Relaxed structures: TiPdZnAl

In TiPdZnAl, every Pd atom was replaced by Cu, Ag or Au. Each began in the structure of TiPdZnAl, and the atoms and the lattice relaxed within its symmetry.

TiPdZnAl (F-43m), relaxed in AM05 (VASP):
{"group": "F-43m", "cell": {"a": 6.161}, "sites": [["Al", "4b", 0, 0, 0.5], ["Pd", "4c", 0.25, 0.25, 0.25], ["Ti", "4a", 0, 0, 0], ["Zn", "4d", 0.25, 0.25, 0.75]]}

TiPdZnAl (F-43m), relaxed in OFR2 (VASP):
{"group": "F-43m", "cell": {"a": 6.165}, "sites": [["Al", "4b", 0, 0, 0.5], ["Pd", "4c", 0.25, 0.25, 0.25], ["Ti", "4a", 0, 0, 0], ["Zn", "4d", 0.25, 0.25, 0.75]]}

TiPdZnAl (F-43m), relaxed in HSE06 (our DFT code):
{"group": "F-43m", "cell": {"a": 6.203}, "sites": [["Al", "4b", 0, 0, 0.5], ["Pd", "4c", 0.25, 0.25, 0.25], ["Ti", "4a", 0, 0, 0], ["Zn", "4d", 0.25, 0.25, 0.75]]}

TiPdZnAl (F-43m), relaxed in HSE03+SOC (our DFT code):
{"group": "F-43m", "cell": {"a": 6.208}, "sites": [["Al", "4b", 0, 0, 0.5], ["Pd", "4c", 0.25, 0.25, 0.25], ["Ti", "4a", 0, 0, 0], ["Zn", "4d", 0.25, 0.25, 0.75]]}

TiPdZnAl (F-43m), relaxed in rev-vdW-DF2 (CP2K):
{"group": "F-43m", "cell": {"a": 6.226}, "sites": [["Al", "4b", 0, 0, 0.5], ["Pd", "4c", 0.25, 0.25, 0.25], ["Ti", "4a", 0, 0, 0], ["Zn", "4d", 0.25, 0.25, 0.75]]}

TiCuZnAl (F-43m), relaxed in PBEsol (our DFT code):
{"group": "F-43m", "cell": {"a": 6.054}, "sites": [["Al", "4b", 0, 0, 0.5], ["Cu", "4c", 0.25, 0.25, 0.25], ["Ti", "4a", 0, 0, 0], ["Zn", "4d", 0.25, 0.25, 0.75]]}

TiCuZnAl (F-43m), relaxed in AM05 (VASP):
{"group": "F-43m", "cell": {"a": 6.057}, "sites": [["Al", "4b", 0, 0, 0.5], ["Cu", "4c", 0.25, 0.25, 0.25], ["Ti", "4a", 0, 0, 0], ["Zn", "4d", 0.25, 0.25, 0.75]]}

TiCuZnAl (F-43m), relaxed in OFR2 (VASP):
{"group": "F-43m", "cell": {"a": 6.053}, "sites": [["Al", "4b", 0, 0, 0.5], ["Cu", "4c", 0.25, 0.25, 0.25], ["Ti", "4a", 0, 0, 0], ["Zn", "4d", 0.25, 0.25, 0.75]]}

TiCuZnAl (F-43m), relaxed in r2SCAN+SOC (our DFT code):
{"group": "F-43m", "cell": {"a": 6.078}, "sites": [["Al", "4b", 0, 0, 0.5], ["Cu", "4c", 0.25, 0.25, 0.25], ["Ti", "4a", 0, 0, 0], ["Zn", "4d", 0.25, 0.25, 0.75]]}

TiCuZnAl (F-43m), relaxed in HSE06 (our DFT code):
{"group": "F-43m", "cell": {"a": 6.108}, "sites": [["Al", "4b", 0, 0, 0.5], ["Cu", "4c", 0.25, 0.25, 0.25], ["Ti", "4a", 0, 0, 0], ["Zn", "4d", 0.25, 0.25, 0.75]]}

TiCuZnAl (F-43m), relaxed in HSE03+SOC (our DFT code):
{"group": "F-43m", "cell": {"a": 6.114}, "sites": [["Al", "4b", 0, 0, 0.5], ["Cu", "4c", 0.25, 0.25, 0.25], ["Ti", "4a", 0, 0, 0], ["Zn", "4d", 0.25, 0.25, 0.75]]}

TiCuZnAl (F-43m), relaxed in rev-vdW-DF2 (CP2K):
{"group": "F-43m", "cell": {"a": 6.122}, "sites": [["Al", "4b", 0, 0, 0.5], ["Cu", "4c", 0.25, 0.25, 0.25], ["Ti", "4a", 0, 0, 0], ["Zn", "4d", 0.25, 0.25, 0.75]]}

TiAgZnAl (F-43m), relaxed in PBEsol (our DFT code):
{"group": "F-43m", "cell": {"a": 6.278}, "sites": [["Ag", "4c", 0.25, 0.25, 0.25], ["Al", "4b", 0, 0, 0.5], ["Ti", "4a", 0, 0, 0], ["Zn", "4d", 0.25, 0.25, 0.75]]}

TiAgZnAl (F-43m), relaxed in AM05 (VASP):
{"group": "F-43m", "cell": {"a": 6.277}, "sites": [["Ag", "4c", 0.25, 0.25, 0.25], ["Al", "4b", 0, 0, 0.5], ["Ti", "4a", 0, 0, 0], ["Zn", "4d", 0.25, 0.25, 0.75]]}

TiAgZnAl (F-43m), relaxed in OFR2 (VASP):
{"group": "F-43m", "cell": {"a": 6.279}, "sites": [["Ag", "4c", 0.25, 0.25, 0.25], ["Al", "4b", 0, 0, 0.5], ["Ti", "4a", 0, 0, 0], ["Zn", "4d", 0.25, 0.25, 0.75]]}

TiAgZnAl (F-43m), relaxed in r2SCAN+SOC (our DFT code):
{"group": "F-43m", "cell": {"a": 6.31}, "sites": [["Ag", "4c", 0.25, 0.25, 0.25], ["Al", "4b", 0, 0, 0.5], ["Ti", "4a", 0, 0, 0], ["Zn", "4d", 0.25, 0.25, 0.75]]}

TiAgZnAl (F-43m), relaxed in HSE06 (our DFT code):
{"group": "F-43m", "cell": {"a": 6.333}, "sites": [["Ag", "4c", 0.25, 0.25, 0.25], ["Al", "4b", 0, 0, 0.5], ["Ti", "4a", 0, 0, 0], ["Zn", "4d", 0.25, 0.25, 0.75]]}

TiAgZnAl (F-43m), relaxed in HSE03+SOC (our DFT code):
{"group": "F-43m", "cell": {"a": 6.339}, "sites": [["Ag", "4c", 0.25, 0.25, 0.25], ["Al", "4b", 0, 0, 0.5], ["Ti", "4a", 0, 0, 0], ["Zn", "4d", 0.25, 0.25, 0.75]]}

TiAgZnAl (F-43m), relaxed in rev-vdW-DF2 (CP2K):
{"group": "F-43m", "cell": {"a": 6.349}, "sites": [["Ag", "4c", 0.25, 0.25, 0.25], ["Al", "4b", 0, 0, 0.5], ["Ti", "4a", 0, 0, 0], ["Zn", "4d", 0.25, 0.25, 0.75]]}

TiAuZnAl (F-43m), unstable to distortion according to a learned potential, relaxed in PBEsol (our DFT code):
{"group": "F-43m", "cell": {"a": 6.288}, "sites": [["Al", "4b", 0, 0, 0.5], ["Au", "4c", 0.25, 0.25, 0.25], ["Ti", "4a", 0, 0, 0], ["Zn", "4d", 0.25, 0.25, 0.75]]}

TiAuZnAl (F-43m), unstable to distortion according to a learned potential, relaxed in AM05 (VASP):
{"group": "F-43m", "cell": {"a": 6.284}, "sites": [["Al", "4b", 0, 0, 0.5], ["Au", "4c", 0.25, 0.25, 0.25], ["Ti", "4a", 0, 0, 0], ["Zn", "4d", 0.25, 0.25, 0.75]]}

TiAuZnAl (F-43m), unstable to distortion according to a learned potential, relaxed in OFR2 (VASP):
{"group": "F-43m", "cell": {"a": 6.289}, "sites": [["Al", "4b", 0, 0, 0.5], ["Au", "4c", 0.25, 0.25, 0.25], ["Ti", "4a", 0, 0, 0], ["Zn", "4d", 0.25, 0.25, 0.75]]}

TiAuZnAl (F-43m), unstable to distortion according to a learned potential, relaxed in r2SCAN+SOC (our DFT code):
{"group": "F-43m", "cell": {"a": 6.31}, "sites": [["Al", "4b", 0, 0, 0.5], ["Au", "4c", 0.25, 0.25, 0.25], ["Ti", "4a", 0, 0, 0], ["Zn", "4d", 0.25, 0.25, 0.75]]}

TiAuZnAl (F-43m), unstable to distortion according to a learned potential, relaxed in HSE06 (our DFT code):
{"group": "F-43m", "cell": {"a": 6.332}, "sites": [["Al", "4b", 0, 0, 0.5], ["Au", "4c", 0.25, 0.25, 0.25], ["Ti", "4a", 0, 0, 0], ["Zn", "4d", 0.25, 0.25, 0.75]]}

TiAuZnAl (F-43m), unstable to distortion according to a learned potential, relaxed in HSE03+SOC (our DFT code):
{"group": "F-43m", "cell": {"a": 6.329}, "sites": [["Al", "4b", 0, 0, 0.5], ["Au", "4c", 0.25, 0.25, 0.25], ["Ti", "4a", 0, 0, 0], ["Zn", "4d", 0.25, 0.25, 0.75]]}

TiAuZnAl (F-43m), unstable to distortion according to a learned potential, relaxed in rev-vdW-DF2 (CP2K):
{"group": "F-43m", "cell": {"a": 6.346}, "sites": [["Al", "4b", 0, 0, 0.5], ["Au", "4c", 0.25, 0.25, 0.25], ["Ti", "4a", 0, 0, 0], ["Zn", "4d", 0.25, 0.25, 0.75]]}

TiCuZnAl (F-43m), held on the lattice of TiPdZnAl, relaxed in r2SCAN (our DFT code):
{"group": "F-43m", "cell": {"a": 6.192}, "sites": [["Al", "4b", 0, 0, 0.5], ["Cu", "4c", 0.25, 0.25, 0.25], ["Ti", "4a", 0, 0, 0], ["Zn", "4d", 0.25, 0.25, 0.75]]}

TiCuZnAl (F-43m), held on the lattice of TiPdZnAl, relaxed in PBEsol (our DFT code):
{"group": "F-43m", "cell": {"a": 6.162}, "sites": [["Al", "4b", 0, 0, 0.5], ["Cu", "4c", 0.25, 0.25, 0.25], ["Ti", "4a", 0, 0, 0], ["Zn", "4d", 0.25, 0.25, 0.75]]}

TiCuZnAl (F-43m), held on the lattice of TiPdZnAl, relaxed in AM05 (VASP):
{"group": "F-43m", "cell": {"a": 6.161}, "sites": [["Al", "4b", 0, 0, 0.5], ["Cu", "4c", 0.25, 0.25, 0.25], ["Ti", "4a", 0, 0, 0], ["Zn", "4d", 0.25, 0.25, 0.75]]}

TiCuZnAl (F-43m), held on the lattice of TiPdZnAl, relaxed in OFR2 (VASP):
{"group": "F-43m", "cell": {"a": 6.165}, "sites": [["Al", "4b", 0, 0, 0.5], ["Cu", "4c", 0.25, 0.25, 0.25], ["Ti", "4a", 0, 0, 0], ["Zn", "4d", 0.25, 0.25, 0.75]]}

TiCuZnAl (F-43m), held on the lattice of TiPdZnAl, relaxed in r2SCAN+SOC (our DFT code):
{"group": "F-43m", "cell": {"a": 6.191}, "sites": [["Al", "4b", 0, 0, 0.5], ["Cu", "4c", 0.25, 0.25, 0.25], ["Ti", "4a", 0, 0, 0], ["Zn", "4d", 0.25, 0.25, 0.75]]}

TiCuZnAl (F-43m), held on the lattice of TiPdZnAl, relaxed in HSE06 (our DFT code):
{"group": "F-43m", "cell": {"a": 6.203}, "sites": [["Al", "4b", 0, 0, 0.5], ["Cu", "4c", 0.25, 0.25, 0.25], ["Ti", "4a", 0, 0, 0], ["Zn", "4d", 0.25, 0.25, 0.75]]}

TiCuZnAl (F-43m), held on the lattice of TiPdZnAl, relaxed in HSE03+SOC (our DFT code):
{"group": "F-43m", "cell": {"a": 6.208}, "sites": [["Al", "4b", 0, 0, 0.5], ["Cu", "4c", 0.25, 0.25, 0.25], ["Ti", "4a", 0, 0, 0], ["Zn", "4d", 0.25, 0.25, 0.75]]}

TiCuZnAl (F-43m), held on the lattice of TiPdZnAl, relaxed in rev-vdW-DF2 (CP2K):
{"group": "F-43m", "cell": {"a": 6.226}, "sites": [["Al", "4b", 0, 0, 0.5], ["Cu", "4c", 0.25, 0.25, 0.25], ["Ti", "4a", 0, 0, 0], ["Zn", "4d", 0.25, 0.25, 0.75]]}
